Relaxed structures: RuTe2

In RuTe2, every Te atom was replaced by S or Se. Each began in the structure of RuTe2, and the atoms and the lattice relaxed within its symmetry.

RuSe2 (Pa-3), relaxed in PBE (VASP):
{"group": "Pa-3", "cell": {"a": 5.999}, "sites": [["Ru", "4a", 0, 0, 0], ["Se", "8c", 0.1209, 0.6209, 0.8791]]}
